Relaxed structures: GaAl3N4

A uniaxial stress strained GaAl3N4 along [0001]. Positive strain is tensile. The atoms and the rest of the lattice relaxed, so that the only stress is the imposed one.

GaAl3N4 (P3m1), -0.75% uniaxial strain along [0001], relaxed in r2SCAN (VASP):
{"group": "P3m1", "cell": {"a": 3.13, "c": 9.998}, "sites": [["Al", "1a", 0, 0, 0.7495], ["Al", "1c", "2/3", "1/3", 0.5031], ["Al", "1c", "2/3", "1/3", 0.9956], ["Ga", "1a", 0, 0, 0.2502], ["N", "1a", 0, 0, 0.4466], ["N", "1a", 0, 0, 0.9384], ["N", "1c", "2/3", "1/3", 0.1845], ["N", "1c", "2/3", "1/3", 0.6921]]}

GaAl3N4 (P3m1), -0.75% uniaxial strain along [0001], relaxed in PBEsol (Quantum ESPRESSO):
{"group": "P3m1", "cell": {"a": 3.136, "c": 10.014}, "sites": [["Al", "1a", 0, 0, 0.7494], ["Al", "1c", "2/3", "1/3", 0.5026], ["Al", "1c", "2/3", "1/3", 0.9958], ["Ga", "1a", 0, 0, 0.2503], ["N", "1a", 0, 0, 0.446], ["N", "1a", 0, 0, 0.9386], ["N", "1c", "2/3", "1/3", 0.1852], ["N", "1c", "2/3", "1/3", 0.6919]]}

GaAl3N4 (P3m1), +0.75% uniaxial strain along [0001], relaxed in r2SCAN (VASP):
{"group": "P3m1", "cell": {"a": 3.121, "c": 10.149}, "sites": [["Al", "1a", 0, 0, 0.7503], ["Al", "1c", "2/3", "1/3", 0.5037], ["Al", "1c", "2/3", "1/3", 0.9965], ["Ga", "1a", 0, 0, 0.2511], ["N", "1a", 0, 0, 0.4458], ["N", "1a", 0, 0, 0.9377], ["N", "1c", "2/3", "1/3", 0.1838], ["N", "1c", "2/3", "1/3", 0.6912]]}

GaAl3N4 (P3m1), +0.75% uniaxial strain along [0001], relaxed in PBEsol (Quantum ESPRESSO):
{"group": "P3m1", "cell": {"a": 3.126, "c": 10.165}, "sites": [["Al", "1a", 0, 0, 0.7502], ["Al", "1c", "2/3", "1/3", 0.5033], ["Al", "1c", "2/3", "1/3", 0.9968], ["Ga", "1a", 0, 0, 0.2511], ["N", "1a", 0, 0, 0.4451], ["N", "1a", 0, 0, 0.9379], ["N", "1c", "2/3", "1/3", 0.1844], ["N", "1c", "2/3", "1/3", 0.6911]]}

GaAl3N4 (P3m1), +1.5% uniaxial strain along [0001], relaxed in r2SCAN (VASP):
{"group": "P3m1", "cell": {"a": 3.117, "c": 10.225}, "sites": [["Al", "1a", 0, 0, 0.7506], ["Al", "1c", "2/3", "1/3", 0.504], ["Al", "1c", "2/3", "1/3", 0.9969], ["Ga", "1a", 0, 0, 0.2513], ["N", "1a", 0, 0, 0.4454], ["N", "1a", 0, 0, 0.9374], ["N", "1c", "2/3", "1/3", 0.1834], ["N", "1c", "2/3", "1/3", 0.6909]]}

GaAl3N4 (P3m1), +1.5% uniaxial strain along [0001], relaxed in PBEsol (Quantum ESPRESSO):
{"group": "P3m1", "cell": {"a": 3.122, "c": 10.241}, "sites": [["Al", "1a", 0, 0, 0.7506], ["Al", "1c", "2/3", "1/3", 0.5036], ["Al", "1c", "2/3", "1/3", 0.9972], ["Ga", "1a", 0, 0, 0.2515], ["N", "1a", 0, 0, 0.4447], ["N", "1a", 0, 0, 0.9375], ["N", "1c", "2/3", "1/3", 0.1841], ["N", "1c", "2/3", "1/3", 0.6907]]}

GaAl3N4 (P3m1), +1.5% uniaxial strain along [0001], other dimensions held, relaxed in r2SCAN (VASP):
{"group": "P3m1", "cell": {"a": 3.125, "c": 10.225}, "sites": [["Al", "1a", 0, 0, 0.7505], ["Al", "1c", "2/3", "1/3", 0.5039], ["Al", "1c", "2/3", "1/3", 0.9968], ["Ga", "1a", 0, 0, 0.2513], ["N", "1a", 0, 0, 0.4455], ["N", "1a", 0, 0, 0.9374], ["N", "1c", "2/3", "1/3", 0.1836], ["N", "1c", "2/3", "1/3", 0.691]]}

GaAl3N4 (P3m1), +1.5% uniaxial strain along [0001], other dimensions held, relaxed in PBEsol (Quantum ESPRESSO):
{"group": "P3m1", "cell": {"a": 3.131, "c": 10.241}, "sites": [["Al", "1a", 0, 0, 0.7505], ["Al", "1c", "2/3", "1/3", 0.5035], ["Al", "1c", "2/3", "1/3", 0.9971], ["Ga", "1a", 0, 0, 0.2512], ["N", "1a", 0, 0, 0.4448], ["N", "1a", 0, 0, 0.9377], ["N", "1c", "2/3", "1/3", 0.1842], ["N", "1c", "2/3", "1/3", 0.6908]]}
